Computed properties of La2Mg17 (R-3m)

This crystal was derived from La2Zn17 (R-3m) by replacing Zn by Mg.

r2SCAN: meta-GGA DFT, gave the structure
PBEsol: plane-wave DFT, relaxed for itself
PET-OMat-S: machine-learned potential, relaxed for itself

Computing times, on virtual CPUs of a shared Intel Xeon (Granite Rapids) server
Method | k-points | One run
r2SCAN | 5×5×5 | 2.2 min on 2 CPUs
PBEsol | 5×5×5 | 2.6 min on 1 CPU
r2SCAN+SOC | 5×5×5 | 7.8 min on 6 CPUs
PET-OMat-S | n/a | under 1 s on 1 CPU
One run is the wall time to compute the 19-atom cell from scratch, at fixed geometry with those k-points, plus any analysis of its bands, orbitals and charges, which differs between methods.

The density of states is a broadened average over interpolated bands, and can be 20% or more from the value at the Fermi level itself.

The crystal is trigonal (R-3m). Its primitive cell in POSCAR format:
La2Mg17
1.0
5.166 2.9826 5.0873
-5.166 2.9826 5.0873
0 -5.9652 5.0873
Mg La
17 2
Direct
0.3504 0.3504 0.8419
0.3504 0.8419 0.3504
0.0986 0.0986 0.0986
0.9014 0.9014 0.9014
0 0 0.5
0.5 0 0
0 0.5 0
0.7015 0.2985 0
0 0.7015 0.2985
0.2985 0 0.7015
0.2985 0.7015 0
0 0.2985 0.7015
0.7015 0 0.2985
0.6496 0.1581 0.6496
0.6496 0.6496 0.1581
0.1581 0.6496 0.6496
0.8419 0.3504 0.3504
0.6678 0.6678 0.6678
0.3322 0.3322 0.3322

Property | r2SCAN | PBEsol | PET-OMat-S
Formation energy (eV/atom) | −0.092 | −0.066 | −0.070
Volume per atom (Å³) | 24.75 | 24.32 | 24.77
Bulk modulus (GPa) | n/a | 39 | 38
Density of states within 0.4 eV of E_F (states/eV per atom) | 0.43 | 0.48 | n/a
Shear modulus (GPa) | n/a | 29 | 24
Debye temperature from elasticity (K) | n/a | 386 | 358

It has no band gap in r2SCAN, and the states at the Fermi level are mainly La d and Mg s.

At 0 K, PBEsol finds no imaginary vibration at the zone centre.